Relaxed structures: Co5Pd

In Co5Pd, every Co atom was replaced by Mn, Fe or Ni. Each began in the structure of Co5Pd, and the atoms and the lattice relaxed within its symmetry.

Mn5Pd (P-3m1), held on the lattice of Co5Pd, relaxed in PBEsol (doubtful):
{"group": "P-3m1", "cell": {"a": 2.529, "c": 24.311}, "sites": [["Mn", "2d", "1/3", "2/3", 0.1217], ["Mn", "2d", "1/3", "2/3", 0.2832], ["Mn", "2d", "1/3", "2/3", 0.6406], ["Mn", "2d", "1/3", "2/3", 0.8003], ["Mn", "2d", "1/3", "2/3", 0.9608], ["Pd", "2d", "1/3", "2/3", 0.4492]]}
